Crystal record: Hf3Ta2SbN6 (P3m1)

Hf3Ta2SbN6 was built from Hf3Ta2NbN6 (P3m1; itself made from HfN by substitution) by replacing Nb by W, then replacing W by Sb.

PBEsol: plane-wave DFT (VASP), gave the structure
HSE06: hybrid DFT (VASP), at the PBEsol geometry
MACE-MPA-0: machine-learned potential, relaxed for itself
r2SCAN: meta-GGA DFT (VASP), relaxed for itself

Computing times, on virtual CPUs of a shared Intel Xeon server
Method | k-points | One run
PBEsol (VASP) | 12×12×2 | 3 min on 2 CPUs
r2SCAN (VASP) | 12×12×2 | 2.2 min on 12 CPUs
HSE06 (VASP) | 12×12×2 | 70 min on 16 CPUs
MACE-MPA-0 | n/a | under 1 s on 1 CPU
One run is the wall time to compute the 12-atom cell from scratch, at fixed geometry with those k-points, plus any analysis of its bands, orbitals and charges, which differs between methods. HSE06 (VASP) takes its exact exchange from every second k-point along each axis.

A machine-learned potential finds that this structure, once disturbed, distorts and gains at least 64 meV per atom. HSE06 tends to make a metal's bands too wide and its moments too large, so a GGA is often nearer to measurement. The density of states is a broadened average over interpolated bands, and can be 20% or more from the value at the Fermi level itself.

The crystal is trigonal (P3m1). Its primitive cell in extended XYZ format, in Å:
12
Lattice="1.5339 2.6567 0 1.5339 -2.6567 0 0 0 -17.4431" pbc="T T T"
N 1.534 -0.886 -0.67
N 1.534 -0.886 -3.283
N 1.534 -0.886 -5.924
N 1.534 -0.886 -8.598
N 1.534 -0.886 -11.341
N 1.534 -0.886 -13.992
Sb 0 0 -15.787
Hf 1.534 0.886 -1.756
Hf 0 0 -10.044
Hf 1.534 0.886 -12.707
Ta 0 0 -4.541
Ta 1.534 0.886 -7.293

Property | PBEsol | HSE06 | MACE-MPA-0 | r2SCAN
Formation energy (eV/atom) | −1.240 | n/a | −1.100 | −1.226
Volume per atom (Å³) | 11.85 | n/a | 12.41 | 12.13
Density of states within 0.4 eV of E_F (states/eV per atom) | 0.19 | 0.12 | n/a | 0.18

It has no band gap in PBEsol, and the states at the Fermi level are mainly Hf d and Ta d. It has none in HSE06 either.

At 0 K, MACE-MPA-0 finds it unstable, with imaginary vibration at the zone centre (down to 74i cm⁻¹).